MgZrAu (P-62m)

MgZrAu was derived from MgZrPd (P-62m) by replacing Pd by Au.

PBEsol: plane-wave DFT (our DFT code), gave the structure
HSE06: hybrid DFT (our DFT code), relaxed for itself
SevenNet-l3i5: machine-learned potential, relaxed for itself

Computing times, on virtual CPUs of a shared AMD EPYC server
Method | k-points | One run
PBEsol (our DFT code) | 5×5×10 | 33 s on 1 CPU
MS0 (VASP) | 5×5×10 | not given
HSE06 (our DFT code) | 5×5×10 | 51 s on 8 CPUs
SevenNet-l3i5 | n/a | under 1 s on 1 CPU
One run is the wall time to compute the 9-atom cell from scratch, at fixed geometry with those k-points, plus any analysis of its bands, orbitals and charges, which differs between methods.

A machine-learned potential finds that this structure, once disturbed, distorts and gains at least 6 meV per atom. HSE06 tends to make a metal's bands too wide and its moments too large, so a GGA is often nearer to measurement. The density of states is a broadened average over interpolated bands, and can be 20% or more from the value at the Fermi level itself.

{"space_group": "P-62m (No. 189)", "abc_angstrom": [7.337, 7.337, 3.759], "angles": [90, 90, 120], "sites": [["Mg", "3f", 0, 0.7418, 0], ["Zr", "3g", 0, 0.4052, 0.5], ["Au", "1b", 0, 0, 0.5], ["Au", "2c", 0.3333, 0.6667, 0]]}

At 0 K, PBEsol finds no imaginary vibration at the zone centre, though HSE06 finds almost no stiffness against one strain.

Property | Method and value
Formation energy (eV/atom) | PBEsol gives −0.440, HSE06 gives −0.431, SevenNet-l3i5 gives −0.457
Volume per atom (Å³) | PBEsol gives 19.47, HSE06 gives 19.86, SevenNet-l3i5 gives 20.34
Bulk modulus (GPa) | PBEsol gives 111, SevenNet-l3i5 gives 98
Density of states at E_F (states/eV per atom) | PBEsol gives 0.77, HSE06 gives 0.50

It has no band gap in PBEsol, and the states at the Fermi level are mainly Zr d. It has none in HSE06 either. MS0 in the program VASP disagrees on the formation energy, giving −0.594 eV/atom. OptB88-vdW in the program VASP has no result, as it relaxes the crystal to another structure. LDA in the program GPAW has no result, as it relaxes the crystal to another structure.